Crystal record: Mo4CoNi3Ge4 (Pm)

Mo4CoNi3Ge4 was modelled from NbCoGe (Pnma) by replacing Nb by Mo, then replacing 75% of the Co by Ni in an ordered pattern.

Method
VASP relaxed the cell in r2SCAN, with PBE PAW potentials (Co, Ni, Ge_d, Mo_sv), a 500 eV cutoff, Gaussian smearing of 0.1 eV. A copy was also relaxed with PBEsol (VASP) and the machine-learned potential PET-OMat-S.

Computing times, on virtual CPUs of a shared Intel Xeon server
Method | k-points | One run
r2SCAN (VASP) | 5×8×5 | 4.6 min on 16 CPUs
PBEsol (VASP) | 5×8×5 | 2 min on 8 CPUs
PET-OMat-S | n/a | under 1 s on 1 CPU
One run is the wall time to compute the 12-atom cell from scratch, at fixed geometry with those k-points, plus any analysis of its bands, orbitals and charges, which differs between methods.

The properties listed below are for a state with no moment on Co or Ni. The density of states is a broadened average over interpolated bands, and can be 20% or more from the value at the Fermi level itself.

Structure
data_Mo4CoNi3Ge4
_symmetry_space_group_name_H-M 'Pm'
_symmetry_Int_Tables_number 6
_cell_length_a 6.144
_cell_length_b 3.663
_cell_length_c 7.131
_cell_angle_alpha 90
_cell_angle_beta 90.93
_cell_angle_gamma 90
loop_
_atom_site_label
_atom_site_fract_x
_atom_site_fract_y
_atom_site_fract_z
Ni1 0.6602 0.5 0.9333
Co1 0.3385 0 0.0672
Ni2 0.8469 0 0.435
Ni3 0.1516 0.5 0.5648
Ge1 0.7789 0.5 0.6227
Ge2 0.2201 0 0.3779
Ge3 0.7138 0 0.1281
Ge4 0.2864 0.5 0.8715
Mo1 0.5165 0.5 0.3289
Mo2 0.4806 0 0.6704
Mo3 0.976 0 0.844
Mo4 0.0303 0.5 0.1562

Properties
Property | r2SCAN | PBEsol | PET-OMat-S
Formation energy (eV/atom) | −0.156 | −0.243 | −0.177
Volume per atom (Å³) | 13.37 | 13.19 | 13.59
Bulk modulus (GPa) | n/a | n/a | 205
Density of states within 0.4 eV of E_F (states/eV per atom) | 0.71 | 0.80 | n/a

It has no band gap in r2SCAN, and the states at the Fermi level are mainly Mo d and Ni d.

Stability
At 0 K, PET-OMat-S finds no imaginary vibration in a supercell of 48 atoms. Its r2SCAN energy of mixing from MoCoGe and MoNiGe in the Pnma structure is +4 meV/atom.